Monoclinic BaSr3Bi2In2S10 from first principles

This crystal was derived from Ba2BiInS5 (Cmc21) by replacing 75% of the Ba by Sr in an ordered pattern.

Method
The DFT code relaxed the cell in r2SCAN, with the DFT code's soft PAW datasets, plane waves to 500 eV, Gaussian smearing of 0.02 eV. That geometry also served for the hybrid HSE06.

Computing times, on virtual CPUs of a shared AMD EPYC server
Method | k-points | One run
r2SCAN | 6×6×2 | 2.2 min on 2 CPUs
HSE06 | 3×3×1 | 56 s on 2 CPUs
DD-r2SCANH+SOC | 3×3×1 | 5.1 min on 6 CPUs
One run is the wall time to compute the 18-atom cell from scratch, at fixed geometry with those k-points, plus any analysis of its bands, orbitals and charges, which differs between methods. One run of DD-r2SCANH+SOC leaves out the run for its permittivity.

Spin-orbit coupling is left out of the properties listed below, though the crystal holds Bi. The formation energy's elemental references include the S8 molecule. A static permittivity above about 25 can be sensitive to the pseudopotential for Ba. Programs then differ by 10 to 40%, and two that agree can share an error.

Structure
The crystal is monoclinic (Cm). Its primitive cell in extended XYZ format, in Å:
18
Lattice="-4.0924 0 0 -2.0462 9.0478 0.0463 0 -0.0644 -12.6426" pbc="T T T"
S -4.092 0.772 -4.685
S -2.046 8.194 -10.901
S -4.092 5.113 -12.417
S -2.046 3.935 -6.162
S -4.092 5.703 -8.532
S -2.046 3.301 -2.297
S -4.092 6.486 -3.976
S -2.046 2.511 -10.158
S -4.092 8.827 -1.11
S -2.046 0.068 -7.373
In -4.092 8.056 -9.498
In -2.046 0.933 -3.277
Ba -4.092 1.939 -12.601
Sr -2.046 7.027 -6.227
Sr -4.092 2.286 -7.849
Sr -2.046 6.644 -1.592
Bi -4.092 3.902 -4.293
Bi -2.046 5.101 -10.514

Properties
Band gap (eV): r2SCAN gives 1.92, HSE06 gives 2.37
Formation energy (eV/atom): r2SCAN gives −1.478
Volume per atom (Å³): r2SCAN gives 26.01
Mean static permittivity: r2SCAN gives 26.4

In r2SCAN the gap is indirect; the valence edge is mainly S p; the conduction edge is mainly In s and S p. r2SCAN+D4+SOC in a DFT program has no result, as its dispersion term jumps near this geometry.

Stability
At 0 K, r2SCAN finds no imaginary vibration at the zone centre.